Relaxed structures: UAsSe

In UAsSe, every U atom was replaced by Sb, Ta or Pa. Each began in the structure of UAsSe, and the atoms and the lattice relaxed within its symmetry.

UAsSe (P4/nmm), spin-polarized, relaxed in PBEsol (VASP):
{"group": "P4/nmm", "origin": 2, "cell": {"a": 3.916, "c": 8.158}, "sites": [["As", "2a", 0.25, 0.75, 0], ["Se", "2c", 0.25, 0.25, 0.3624], ["U", "2c", 0.25, 0.25, 0.7235]]}

UAsSe (P4/nmm), spin-polarized, relaxed in AM05 (VASP):
{"group": "P4/nmm", "origin": 2, "cell": {"a": 3.908, "c": 8.133}, "sites": [["As", "2a", 0.25, 0.75, 0], ["Se", "2c", 0.25, 0.25, 0.3616], ["U", "2c", 0.25, 0.25, 0.723]]}

UAsSe (P4/nmm), spin-polarized, relaxed in mBEEF (VASP):
{"group": "P4/nmm", "origin": 2, "cell": {"a": 3.959, "c": 8.606}, "sites": [["As", "2a", 0.25, 0.75, 0], ["Se", "2c", 0.25, 0.25, 0.3699], ["U", "2c", 0.25, 0.25, 0.7332]]}

UAsSe (P4/nmm), spin-polarized, relaxed in r2SCAN (VASP):
{"group": "P4/nmm", "origin": 2, "cell": {"a": 3.999, "c": 8.656}, "sites": [["As", "2a", 0.25, 0.75, 0], ["Se", "2c", 0.25, 0.25, 0.371], ["U", "2c", 0.25, 0.25, 0.7315]]}

SbAsSe (P4/nmm), unstable to distortion according to a learned potential, relaxed in mBEEF (VASP):
{"group": "P4/nmm", "origin": 2, "cell": {"a": 3.908, "c": 8.869}, "sites": [["As", "2a", 0.25, 0.75, 0], ["Sb", "2c", 0.25, 0.25, 0.7257], ["Se", "2c", 0.25, 0.25, 0.3775]]}

SbAsSe (P4/nmm), unstable to distortion according to a learned potential, relaxed in r2SCAN (VASP):
{"group": "P4/nmm", "origin": 2, "cell": {"a": 3.947, "c": 8.882}, "sites": [["As", "2a", 0.25, 0.75, 0], ["Sb", "2c", 0.25, 0.25, 0.7202], ["Se", "2c", 0.25, 0.25, 0.3799]]}

TaAsSe (P4/nmm), unstable to distortion according to a learned potential, relaxed in mBEEF (VASP):
{"group": "P4/nmm", "origin": 2, "cell": {"a": 3.833, "c": 7.389}, "sites": [["As", "2a", 0.25, 0.75, 0], ["Se", "2c", 0.25, 0.25, 0.3746], ["Ta", "2c", 0.25, 0.25, 0.7554]]}

PaAsSe (P4/nmm), spin-polarized, relaxed in AM05 (VASP) (doubtful):
{"group": "P4/nmm", "origin": 2, "cell": {"a": 3.955, "c": 8.169}, "sites": [["As", "2a", 0.25, 0.75, 0], ["Pa", "2c", 0.25, 0.25, 0.7281], ["Se", "2c", 0.25, 0.25, 0.3605]]}

PaAsSe (P4/nmm), spin-polarized, relaxed in mBEEF (VASP) (doubtful):
{"group": "P4/nmm", "origin": 2, "cell": {"a": 3.966, "c": 8.369}, "sites": [["As", "2a", 0.25, 0.75, 0], ["Pa", "2c", 0.25, 0.25, 0.7349], ["Se", "2c", 0.25, 0.25, 0.3659]]}

PaAsSe (P4/nmm), spin-polarized, relaxed in r2SCAN (VASP) (doubtful):
{"group": "P4/nmm", "origin": 2, "cell": {"a": 4.02, "c": 8.535}, "sites": [["As", "2a", 0.25, 0.75, 0], ["Pa", "2c", 0.25, 0.25, 0.7352], ["Se", "2c", 0.25, 0.25, 0.3684]]}

TaAsSe (P4/nmm), held on the lattice of UAsSe, relaxed in PBEsol (VASP):
{"group": "P4/nmm", "origin": 2, "cell": {"a": 3.916, "c": 8.158}, "sites": [["As", "2a", 0.25, 0.75, 0], ["Se", "2c", 0.25, 0.25, 0.3615], ["Ta", "2c", 0.25, 0.25, 0.7712]]}

TaAsSe (P4/nmm), held on the lattice of UAsSe, relaxed in mBEEF (VASP):
{"group": "P4/nmm", "origin": 2, "cell": {"a": 3.958, "c": 8.606}, "sites": [["As", "2a", 0.25, 0.75, 0], ["Se", "2c", 0.25, 0.25, 0.3277], ["Ta", "2c", 0.25, 0.25, 0.7973]]}

TaAsSe (P4/nmm), held on the lattice of UAsSe, relaxed in r2SCAN (VASP):
{"group": "P4/nmm", "origin": 2, "cell": {"a": 3.999, "c": 8.656}, "sites": [["As", "2a", 0.25, 0.75, 0], ["Se", "2c", 0.25, 0.25, 0.3314], ["Ta", "2c", 0.25, 0.25, 0.7962]]}
